Relaxed structures: TiVB2

Hydrostatic pressure was applied to TiVB2. The atoms and the lattice relaxed at each pressure.

TiVB2 (Pmc21), relaxed in r2SCAN (VASP):
{"group": "Pmc2_1", "cell": {"a": 2.993, "b": 4.455, "c": 5.877}, "sites": [["B", "2a", 0, 0.1575, 0.0284], ["B", "2b", 0.5, 0.3606, 0.9676], ["Ti", "2b", 0.5, 0.1295, 0.3269], ["V", "2a", 0, 0.3751, 0.6771]]}

TiVB2 (Pmc21), relaxed in PBEsol (VASP):
{"group": "Pmc2_1", "cell": {"a": 2.979, "b": 4.424, "c": 5.838}, "sites": [["B", "2a", 0, 0.1558, 0.0287], ["B", "2b", 0.5, 0.361, 0.9676], ["Ti", "2b", 0.5, 0.1295, 0.3267], ["V", "2a", 0, 0.3745, 0.677]]}

TiVB2 (Pmc21), relaxed in BEEF-vdW (VASP):
{"group": "Pmc2_1", "cell": {"a": 2.997, "b": 4.458, "c": 5.89}, "sites": [["B", "2a", 0, 0.1566, 0.0286], ["B", "2b", 0.5, 0.3601, 0.9677], ["Ti", "2b", 0.5, 0.1299, 0.3268], ["V", "2a", 0, 0.3742, 0.6769]]}

TiVB2 (Pmc21), at 5 GPa, relaxed in r2SCAN (VASP):
{"group": "Pmc2_1", "cell": {"a": 2.975, "b": 4.424, "c": 5.838}, "sites": [["B", "2a", 0, 0.1566, 0.0287], ["B", "2b", 0.5, 0.361, 0.9674], ["Ti", "2b", 0.5, 0.1297, 0.327], ["V", "2a", 0, 0.3745, 0.6769]]}

TiVB2 (Pmc21), at 5 GPa, relaxed in PBEsol (VASP):
{"group": "Pmc2_1", "cell": {"a": 2.962, "b": 4.394, "c": 5.8}, "sites": [["B", "2a", 0, 0.1549, 0.029], ["B", "2b", 0.5, 0.3614, 0.9674], ["Ti", "2b", 0.5, 0.1299, 0.3269], ["V", "2a", 0, 0.3739, 0.6767]]}

TiVB2 (Pmc21), at 5 GPa, relaxed in BEEF-vdW (VASP):
{"group": "Pmc2_1", "cell": {"a": 2.978, "b": 4.426, "c": 5.849}, "sites": [["B", "2a", 0, 0.1556, 0.0289], ["B", "2b", 0.5, 0.3605, 0.9675], ["Ti", "2b", 0.5, 0.1302, 0.3269], ["V", "2a", 0, 0.3736, 0.6767]]}

TiVB2 (Pmc21), at 10 GPa, relaxed in r2SCAN (VASP):
{"group": "Pmc2_1", "cell": {"a": 2.958, "b": 4.395, "c": 5.802}, "sites": [["B", "2a", 0, 0.1557, 0.029], ["B", "2b", 0.5, 0.3613, 0.9672], ["Ti", "2b", 0.5, 0.13, 0.3271], ["V", "2a", 0, 0.374, 0.6767]]}

TiVB2 (Pmc21), at 10 GPa, relaxed in PBEsol (VASP):
{"group": "Pmc2_1", "cell": {"a": 2.945, "b": 4.366, "c": 5.764}, "sites": [["B", "2a", 0, 0.1542, 0.0293], ["B", "2b", 0.5, 0.3617, 0.9672], ["Ti", "2b", 0.5, 0.1301, 0.327], ["V", "2a", 0, 0.3735, 0.6765]]}

TiVB2 (Pmc21), at 10 GPa, relaxed in BEEF-vdW (VASP):
{"group": "Pmc2_1", "cell": {"a": 2.961, "b": 4.397, "c": 5.812}, "sites": [["B", "2a", 0, 0.1548, 0.0292], ["B", "2b", 0.5, 0.3608, 0.9673], ["Ti", "2b", 0.5, 0.1304, 0.327], ["V", "2a", 0, 0.3731, 0.6764]]}

TiVB2 (Pmc21), at 15 GPa, relaxed in r2SCAN (VASP):
{"group": "Pmc2_1", "cell": {"a": 2.942, "b": 4.369, "c": 5.768}, "sites": [["B", "2a", 0, 0.155, 0.0292], ["B", "2b", 0.5, 0.3616, 0.967], ["Ti", "2b", 0.5, 0.1302, 0.3272], ["V", "2a", 0, 0.3736, 0.6766]]}

TiVB2 (Pmc21), at 15 GPa, relaxed in PBEsol (VASP):
{"group": "Pmc2_1", "cell": {"a": 2.93, "b": 4.341, "c": 5.731}, "sites": [["B", "2a", 0, 0.1535, 0.0295], ["B", "2b", 0.5, 0.3619, 0.967], ["Ti", "2b", 0.5, 0.1304, 0.3271], ["V", "2a", 0, 0.373, 0.6763]]}

TiVB2 (Pmc21), at 15 GPa, relaxed in BEEF-vdW (VASP):
{"group": "Pmc2_1", "cell": {"a": 2.945, "b": 4.37, "c": 5.777}, "sites": [["B", "2a", 0, 0.1541, 0.0295], ["B", "2b", 0.5, 0.3611, 0.9671], ["Ti", "2b", 0.5, 0.1307, 0.3271], ["V", "2a", 0, 0.3727, 0.6763]]}
